Relaxed structures: CsMgH3

The amount of O in CsMgH3 was varied, by putting it in place of one H atom (site 1 of 2) in cells of 45 and 15 atoms. In each cell the atoms and the lattice relaxed.

CsMgH3 (R-3m), relaxed in r2SCAN (VASP):
{"group": "R-3m", "cell": {"a": 6.228, "c": 22.218}, "sites": [["Cs", "3a", 0, 0, 0], ["Cs", "6c", 0, 0, 0.2132], ["H", "9e", 0, 0.5, 0], ["H", "18h", 0.0613, 0.5307, 0.2258], ["Mg", "3b", 0, 0, 0.5], ["Mg", "6c", 0, 0, 0.3791]]}

O substituting for H (site 1 of 2) in CsMgH3 (R-3m), 3.7% O, spin-polarized, relaxed in r2SCAN (VASP):
45
Lattice="-3.1086 -1.7831 -7.3907 -6.2377 -3.6199 7.4118 -0.0051 10.815 -0.0253" pbc="T T T"
Mg -3.108 1.834 -6.401
H -3.108 0.362 -5.003
H -4.376 2.564 -5.012
H -4.955 7.956 -5.002
Cs -3.114 5.43 -4.747
Mg -3.105 1.825 -3.7
Cs -6.232 3.605 -2.663
Cs -3.105 -1.786 -2.603
H -6.233 -2.142 -2.382
H -4.391 1.079 -2.409
H -1.811 1.111 -2.432
H -3.136 3.248 -2.374
H -4.971 6.471 -2.398
H -1.264 6.472 -2.407
Mg -3.094 1.709 -0.962
Mg -6.238 7.201 -1.01
H -7.789 -2.7 0.013
H -9.338 0.003 0.005
Cs -6.183 0.007 0.016
O -3.116 0.001 0.003
Cs -0.049 -0.004 -0.01
H -7.792 2.707 0.001
H -4.709 2.758 -0.016
H -1.524 2.751 -0.016
H -6.246 5.412 -0.003
Cs -3.119 5.409 -0.01
H -4.713 8.067 -0.003
H -1.529 8.06 -0.003
Mg -3.139 -1.706 0.967
Mg -6.238 3.61 1
H -8.083 -1.059 2.392
H -4.421 -1.108 2.438
H -6.241 2.141 2.384
H -7.509 4.337 2.386
H -4.973 4.346 2.388
H -3.102 7.57 2.354
Cs -3.127 1.789 2.608
Cs -6.242 7.201 2.651
Mg -6.238 3.599 3.696
Mg -3.132 8.994 3.681
Cs -6.233 -0.003 4.741
H -4.966 2.861 5.006
H -6.235 5.057 5.008
H -4.392 8.257 5
Mg -6.237 3.588 6.392

O substituting for H (site 1 of 2) in CsMgH3 (R-3m), 3.7% O, spin-polarized, relaxed in PBEsol (VASP):
45
Lattice="-3.0654 -1.7342 -7.352 -6.1367 -3.6046 7.3873 -0.0025 10.6817 -0.0657" pbc="T T T"
Mg -3.061 1.838 -6.405
H -3.062 0.359 -5.018
H -4.339 2.579 -5.023
H -4.833 7.86 -4.962
Cs -3.068 5.384 -4.764
Mg -3.07 1.832 -3.705
Mg -6.133 7.117 -3.711
Cs -6.136 3.564 -2.652
Cs -3.069 -1.726 -2.54
H -4.37 1.089 -2.454
H -1.76 1.1 -2.453
H -3.076 3.27 -2.376
H -4.865 6.37 -2.393
H -1.276 6.39 -2.419
H -6.139 -2.092 -2.333
Mg -3.064 1.669 -0.971
Mg -6.143 7.11 -1.011
H -4.636 2.736 -0.057
H -1.497 2.736 -0.065
H -7.669 -2.669 0.018
H -9.191 0.004 -0.008
Cs -6.059 0.003 -0.008
O -3.068 0.001 0.001
Cs -0.076 -0.002 0.01
H -7.67 2.672 -0.014
H -6.15 5.34 -0.021
Cs -3.069 5.342 -0.032
H -4.641 7.948 0.001
H -1.502 7.947 -0.007
Mg -3.072 -1.668 0.973
Mg -6.14 3.562 0.963
H -6.144 2.075 2.347
H -3.062 7.413 2.312
H -7.923 -1.033 2.368
H -7.416 4.289 2.355
H -4.862 4.293 2.355
H -4.375 -1.098 2.455
Cs -3.066 1.727 2.542
Cs -6.142 7.098 2.591
Mg -6.137 3.539 3.662
Cs -6.133 -0.02 4.733
H -4.859 2.789 4.968
H -6.131 5.004 4.976
H -4.352 8.112 4.955
Mg -6.134 3.516 6.36

O substituting for H (site 1 of 2) in CsMgH3 (R-3m), 11.1% O, spin-polarized, relaxed in r2SCAN (VASP):
{"group": "C2/m", "cell": {"a": 10.931, "b": 6.176, "c": 8.337, "beta": 117.18}, "sites": [["Cs", "2a", 0, 0, 0], ["Cs", "4i", 0.2203, 0, 0.6507], ["H", "4e", 0.25, 0.25, 0], ["H", "4i", 0.1916, 0.5, 0.6804], ["H", "8j", 0.0099, 0.294, 0.3296], ["Mg", "2d", 0, 0.5, 0.5], ["Mg", "4i", 0.1137, 0.5, 0.8745], ["O", "2b", 0, 0.5, 0]]}

O substituting for H (site 1 of 2) in CsMgH3 (R-3m), 11.1% O, spin-polarized, relaxed in PBEsol (VASP):
{"group": "C2/m", "cell": {"a": 10.831, "b": 6.077, "c": 8.323, "beta": 117.62}, "sites": [["Cs", "2a", 0, 0, 0], ["Cs", "4i", 0.222, 0, 0.6537], ["H", "4e", 0.25, 0.25, 0], ["H", "4i", 0.1948, 0.5, 0.6824], ["H", "8j", 0.0103, 0.2879, 0.3301], ["Mg", "2d", 0, 0.5, 0.5], ["Mg", "4i", 0.1138, 0.5, 0.8756], ["O", "2b", 0, 0.5, 0]]}
